SrPbTi2SnO8 (Cm)

This crystal was modelled from Ca2Ti2SnO8 (C2/m) by replacing 50% of the Ca by Sr in an ordered pattern, then replacing Ca by Pb.

Method
Structure relaxed by HSE06 in our DFT code. Relaxed separately: r2SCAN (our DFT code) and the machine-learned potential MACE-MPA-0.

Computing times, on virtual CPUs of a shared AMD EPYC server
Method | k-points | One run
HSE06 (our DFT code) | 3×3×3 | 1.8 min on 1 CPU
r2SCAN (our DFT code) | 5×5×6 | 2.2 min on 1 CPU
r2SCAN-L (VASP) | 5×5×6 | not given
LAK (VASP) | 5×5×6 | not given
SCAN0 (VASP) | 3×3×3 | not given
HSE06+BSE (VASP) | 5×5×5 | not given
MACE-MPA-0 | n/a | under 1 s on 1 CPU
One run is the wall time to compute the 13-atom cell from scratch, at fixed geometry with those k-points, plus any analysis of its bands, orbitals and charges, which differs between methods. Semilocal runs correct the energies, forces and stresses of HSE06 (our DFT code) for a coarse k-mesh, and a single run's time leaves them out. The time of a method with +BSE in its name includes its semilocal bands and screening, but not the run whose gap it borrows.

Spin-orbit coupling is left out of the properties listed below, though the crystal holds Pb. The HSE06 k-mesh is coarse, which can put its gap about 0.05 eV off.

Structure
data_SrPbTi2SnO8
_symmetry_space_group_name_H-M 'Cm'
_symmetry_Int_Tables_number 8
_cell_length_a 12.08
_cell_length_b 6.09
_cell_length_c 5.332
_cell_angle_alpha 90
_cell_angle_beta 110.59
_cell_angle_gamma 90
loop_
_atom_site_label
_atom_site_fract_x
_atom_site_fract_y
_atom_site_fract_z
O1 0.0948 0 0.9117
O2 0.9131 0 0.0982
O3 0.4026 0 0.0409
O4 0.5949 0 0.9634
O5 0.1005 0.2273 0.3799
O6 0.4086 0.2697 0.624
Sr1 0.2754 0 0.3231
Pb1 0.7053 0 0.6648
Ti1 0.4955 0.2344 0.9925
Sn1 0.0046 0 0.5051

Sr has 6 O at 2.46 to 2.63 Å; Ti has 6 O at 1.89 to 2.15 Å; Sn has 6 O at 2.06 Å.

Stability
At 0 K, HSE06 finds no imaginary vibration at the zone centre, though MACE-MPA-0 finds it unstable against strain.

Properties
Property | HSE06 | r2SCAN | MACE-MPA-0
Band gap (eV) | 3.57 | 2.52 | n/a
Formation energy (eV/atom) | −2.521 | −2.677 | −2.606
Volume per atom (Å³) | 14.12 | 14.14 | 14.57
Harmonic-mean hole mass (m_e) | n/a | 0.98 | n/a
Highest TO phonon at Γ (cm⁻¹) | 681 | 667 | 629

In HSE06 the gap is indirect. SCAN0 typically makes a semiconductor's gap 0.7 eV too wide. The hybrid SCAN0 in the program VASP disagrees on the band gap, giving 4.60 eV. Excitons were added by the Bethe-Salpeter equation (HSE06+BSE, in VASP), on r2SCAN bands moved rigidly to the gap of HSE06. In tests, such excitons' binding energies lay 10 to 90% above those of published calculations. The ions are held still. In a polar crystal their screening weakens the real binding, at times severalfold if it is well under 1 eV. The equation's k-mesh and limited bands can put its refractive index 5% off, or 10% near the absorption edge. HSE06's gap is often 1 to 3 eV too narrow in a wide-gap crystal, and about 1 eV in a thin film, which puts the excitons too low by as much, and an index up to 15% too high. In HSE06+BSE, the lowest direct exciton's binding energy is 0.63 eV, the lowest bright exciton's energy is 3.13 eV and the mean refractive index at 589 nm is 2.27. The binding energy counts from the smallest direct gap, and that exciton is dark or weak.